Crystal record: Mn3PdNi4 (Cmmm)

This crystal was built from Mn3FeNi4 (Cmmm; itself made from NiMn by substitution) by replacing Fe by Pd.

How was it computed?
PBE: plane-wave DFT (VASP), gave the structure
MACE-MPA-0: machine-learned potential, relaxed for itself

Computing times, on virtual CPUs of a shared server
Method | k-points | One run
PBE (VASP) | 7×7×13 | 3.5 min on 6 CPUs
MACE-MPA-0 | n/a | under 1 s on 1 CPU
One run is the wall time to compute the 8-atom cell from scratch, at fixed geometry with those k-points, plus any analysis of its bands, orbitals and charges, which differs between methods.

The cell's proportions changed by 47% as it relaxed. The density of states is a broadened average over interpolated bands, and can be 20% or more from the value at the Fermi level itself. The orbitals' densities at the program's own Fermi level add up to more than the PBE density of states. Two such values in three are over 10% too low, and some by half. The formation energy's elemental references include antiferromagnetic fcc Mn. Bulk Mn3PdNi4 was computed with parallel spins. At its relaxed geometry under PBE, one antiparallel start ends within 15 meV per magnetic atom, so the true order is left open.

Where are the atoms?
The crystal is orthorhombic (Cmmm). Its primitive cell in POSCAR format:
Mn3PdNi4
1.0
2.725 -5.418 0
2.725 5.418 0
0 0 3.3876
Mn Pd Ni
3 1 4
Direct
0.7449 0.2551 0
0.2551 0.7449 0
0 0 0
0.5 0.5 0
0.3699 0.1137 0.5
0.1137 0.3699 0.5
0.8863 0.6301 0.5
0.6301 0.8863 0.5

What is known of its stability?
At 0 K, MACE-MPA-0 finds no imaginary vibration in a supercell of 16 atoms.

What does the calculation predict?
Formation energy (eV/atom): PBE gives −0.071, MACE-MPA-0 gives −0.069
Spin moment per atom (μB): PBE gives 1.63
Volume per atom (Å³): PBE gives 12.50, MACE-MPA-0 gives 12.64
Bulk modulus (GPa): MACE-MPA-0 gives 142
Density of states at E_F (states/eV per atom): PBE gives 0.76

It has no band gap in PBE, and the states at the Fermi level are mainly Ni d and Mn d.